Relaxed structures: PdNi3

In PdNi3, every Pd atom was replaced by Fe, In, Pt or Au. Each began in the structure of PdNi3, and the atoms and the lattice relaxed within its symmetry.

PtNi3 (Pmmm), spin-polarized, relaxed in PBEsol (Quantum ESPRESSO):
{"group": "Pmmm", "cell": {"a": 2.599, "b": 3.52, "c": 5.11}, "sites": [["Ni", "1a", 0, 0, 0], ["Ni", "2t", 0.5, 0.5, 0.2359], ["Pt", "1c", 0, 0, 0.5]]}

InNi3 (Pmmm), held on the lattice of PdNi3, relaxed in PBEsol (Quantum ESPRESSO):
{"group": "Pmmm", "cell": {"a": 2.578, "b": 3.486, "c": 5.146}, "sites": [["In", "1c", 0, 0, 0.5], ["Ni", "1a", 0, 0, 0], ["Ni", "2t", 0.5, 0.5, 0.227]]}
